Relaxed structures: HfRhGe

One point defect at a time was put into HfRhGe: Ge vacancy (next to 3 Hf and 6 Rh); Ge-on-Hf antisite; Rh-on-Hf antisite. The perfect cell has 27 atoms. Its lattice was held, and the atoms relaxed.

A neutral Ge vacancy (next to 3 Hf and 6 Rh) in HfRhGe (P31m), 27-atom cell, relaxed in r2SCAN:
{"group": "R3m", "cell": {"a": 11.386, "c": 11.759}, "sites": [["Ge", "3a", 0, 0, 0.667], ["Ge", "3a", 0, 0, 0.9943], ["Ge", "18c", 0.0043, 0.3364, 0.1677], ["Hf", "9b", 0.0493, 0.5246, 0.6636], ["Hf", "9b", 0.0496, 0.5248, 0.3376], ["Hf", "9b", 0.0998, 0.5499, 0.0018], ["Rh", "9b", 0.162, 0.081, 0.1635], ["Rh", "9b", 0.1629, 0.0814, 0.504], ["Rh", "9b", 0.1674, 0.0837, 0.8296]]}

A neutral Ge vacancy (next to 3 Hf and 6 Rh) in HfRhGe (P31m), 27-atom cell, relaxed in PBEsol:
{"group": "R3m", "cell": {"a": 11.337, "c": 11.67}, "sites": [["Ge", "3a", 0, 0, 0.6671], ["Ge", "3a", 0, 0, 0.9943], ["Ge", "18c", 0.004, 0.3362, 0.1678], ["Hf", "9b", 0.0496, 0.5248, 0.6639], ["Hf", "9b", 0.0498, 0.5249, 0.3374], ["Hf", "9b", 0.098, 0.549, 0.0015], ["Rh", "9b", 0.1615, 0.0808, 0.164], ["Rh", "9b", 0.1626, 0.0813, 0.5037], ["Rh", "9b", 0.1673, 0.0837, 0.8294]]}

A neutral Ge-on-Hf antisite in HfRhGe (P31m), 27-atom cell, relaxed in r2SCAN:
27
Lattice="3.287 -5.6932 -3.9196 -6.5739 0 -3.9196 3.287 5.6932 -3.9196" pbc="T T T"
Rh -0.841 -1.393 -9.909
Rh 1.627 0.032 -9.909
Rh -0.859 1.487 -9.788
Hf 1.357 -2.35 -7.882
Ge -0.036 0.062 -7.936
Hf -1.892 -3.196 -7.824
Hf -2.884 0.016 -7.825
Hf 3.713 0.041 -7.824
Hf 1.428 2.505 -7.825
Hf -1.914 3.314 -7.729
Rh -0.878 -1.321 -6.006
Rh 1.583 0.1 -6.006
Rh 2.45 -4.243 -5.902
Ge -0.031 -3.748 -5.904
Ge 3.262 -1.847 -5.904
Rh -0.836 1.448 -5.92
Ge -3.334 1.916 -5.852
Ge 0.007 3.845 -5.852
Ge -3.342 -1.813 -5.791
Rh -4.968 0.087 -5.753
Ge 3.241 1.988 -5.791
Rh 2.409 4.346 -5.753
Ge 3.249 -5.627 -3.913
Ge 1.674 -2.899 -3.928
Ge 0.413 -0.716 -3.905
Hf -2.502 0.069 -3.896
Hf 1.191 2.201 -3.896

A neutral Ge-on-Hf antisite in HfRhGe (P31m), 27-atom cell, relaxed in PBEsol:
27
Lattice="3.2727 -5.6684 -3.8901 -6.5453 0 -3.8901 3.2727 5.6684 -3.8901" pbc="T T T"
Rh -0.839 -1.387 -9.829
Rh 1.621 0.033 -9.829
Rh -0.851 1.474 -9.712
Ge -0.033 0.058 -7.871
Hf -1.881 -3.187 -7.769
Hf 1.35 -2.339 -7.824
Hf -2.86 0.017 -7.768
Hf 3.7 0.036 -7.769
Hf 1.415 2.485 -7.768
Hf -1.909 3.307 -7.677
Rh -0.872 -1.317 -5.957
Rh 1.577 0.096 -5.957
Ge -0.026 -3.728 -5.859
Ge 3.241 -1.842 -5.859
Rh -0.826 1.43 -5.857
Ge -3.327 -1.81 -5.754
Ge -3.312 1.905 -5.812
Ge 3.231 1.976 -5.754
Ge 0.006 3.821 -5.812
Rh -4.946 0.081 -5.702
Rh 2.402 4.324 -5.702
Ge 3.229 -5.592 -3.879
Ge 1.656 -2.868 -3.902
Ge 0.386 -0.669 -3.871
Hf -2.509 0.063 -3.867
Hf 1.2 2.205 -3.867
Rh -0.825 1.428 -1.99

A neutral Rh-on-Hf antisite in HfRhGe (P31m), 27-atom cell, relaxed in r2SCAN:
27
Lattice="3.287 -5.6932 -3.9196 -6.5739 0 -3.9196 3.287 5.6932 -3.9196" pbc="T T T"
Rh -0.805 1.395 -9.861
Rh -0.857 -1.42 -9.777
Rh 1.658 0.032 -9.777
Hf 1.351 -2.339 -7.868
Ge -0.074 0.127 -7.876
Hf -1.953 -3.338 -7.838
Hf -2.916 -0.023 -7.829
Hf 3.867 0.022 -7.838
Hf 1.478 2.514 -7.829
Hf -1.858 3.218 -7.751
Ge -3.238 5.608 -7.818
Rh -0.905 -1.381 -5.987
Rh 1.648 0.093 -5.987
Ge 0.064 -3.729 -5.874
Ge -3.382 -1.927 -5.871
Ge 3.197 -1.92 -5.874
Ge 3.36 1.965 -5.871
Rh -4.931 0.009 -5.847
Rh -0.827 1.432 -5.821
Ge -3.311 1.889 -5.839
Ge 0.019 3.812 -5.839
Rh 2.457 4.275 -5.847
Rh 1.401 -2.426 -3.963
Ge 0.135 -0.233 -3.949
Hf -2.717 0.016 -3.895
Hf 1.345 2.361 -3.895
Rh -0.781 1.353 -2

A neutral Rh-on-Hf antisite in HfRhGe (P31m), 27-atom cell, relaxed in PBEsol:
27
Lattice="3.2727 -5.6684 -3.8901 -6.5453 0 -3.8901 3.2727 5.6684 -3.8901" pbc="T T T"
Rh -0.801 1.387 -9.787
Rh -0.855 -1.412 -9.688
Rh 1.65 0.035 -9.688
Hf -1.949 -3.327 -7.785
Hf 1.341 -2.322 -7.815
Hf -2.897 -0.021 -7.776
Hf 3.856 0.024 -7.785
Ge -0.076 0.132 -7.808
Hf 1.467 2.498 -7.776
Hf -1.852 3.207 -7.7
Ge -3.222 5.581 -7.749
Rh -0.897 -1.372 -5.939
Rh 1.637 0.091 -5.939
Ge 0.063 -3.71 -5.836
Ge -3.368 -1.918 -5.836
Ge 3.181 -1.91 -5.836
Rh -4.915 0.006 -5.795
Rh -0.82 1.42 -5.763
Ge -3.295 1.881 -5.8
Ge 3.345 1.957 -5.836
Ge 0.019 3.794 -5.8
Rh 2.452 4.26 -5.795
Rh 1.398 -2.421 -3.936
Ge 0.136 -0.235 -3.917
Hf -2.702 0.016 -3.87
Hf 1.337 2.348 -3.87
Rh -0.777 1.345 -1.985
